Crystal record: BaBi2Ga2O7 (R32)

BaBi2Ga2O7 was modelled from BaBi2Al2O7 (R32) by replacing Al by Ga.

How was it computed?
Structure relaxed by HSE06 in the program VASP. Relaxed separately: r2SCAN (VASP) and the machine-learned potential MACE-MPA-0.

Computing times, on virtual CPUs of a shared Intel Xeon server
Method | k-points | One run
HSE06 (VASP) | 3×3×3 | 7.4 min on 16 CPUs
r2SCAN (VASP) | 6×6×6 | 3.9 min on 4 CPUs
LAK (VASP) | 6×6×6 | 11 min on 2 CPUs
SCAN+rVV10 (VASP) | 6×6×6 | 8 min on 2 CPUs
MACE-MPA-0 | n/a | under 1 s on 1 CPU
One run is the wall time to compute the 12-atom cell from scratch, at fixed geometry with those k-points, plus any analysis of its bands, orbitals and charges, which differs between methods. Semilocal runs correct the energies, forces and stresses of HSE06 (VASP) for a coarse k-mesh, and a single run's time leaves them out.

A machine-learned potential finds that this structure, once disturbed, distorts and gains at least 11 meV per atom. Spin-orbit coupling is left out of the properties listed below, though the crystal holds Bi. The HSE06 k-mesh is coarse, which can put its gap about 0.05 eV off.

Where are the atoms?
data_BaBi2Ga2O7
_symmetry_space_group_name_H-M 'R32'
_symmetry_Int_Tables_number 155
_cell_length_a 5.595
_cell_length_b 5.595
_cell_length_c 24.827
_cell_angle_alpha 90
_cell_angle_beta 90
_cell_angle_gamma 120
loop_
_atom_site_label
_atom_site_fract_x
_atom_site_fract_y
_atom_site_fract_z
O1 0 0 0.5
O2 0.3838 0.0006 0.069
Ga1 0 0 0.4267
Ba1 0 0 0
Bi1 0 0 0.2195

What does the calculation predict?
Property | Method and value
Band gap (eV) | HSE06 gives 4.52, r2SCAN gives 3.65
Formation energy (eV/atom) | HSE06 gives −1.831, r2SCAN gives −1.940, MACE-MPA-0 gives −1.909
Volume per atom (Å³) | HSE06 gives 18.69, r2SCAN gives 18.61, MACE-MPA-0 gives 19.45
Harmonic-mean electron mass (m_e) | r2SCAN gives 0.908
Harmonic-mean hole mass (m_e) | r2SCAN gives 1.37

In HSE06 the gap is indirect; the valence edge is mainly O p; the conduction edge is mainly Bi p and O p.

What is known of its stability?
At 0 K, MACE-MPA-0 finds it unstable, with imaginary vibration at the zone centre (down to 94i cm⁻¹).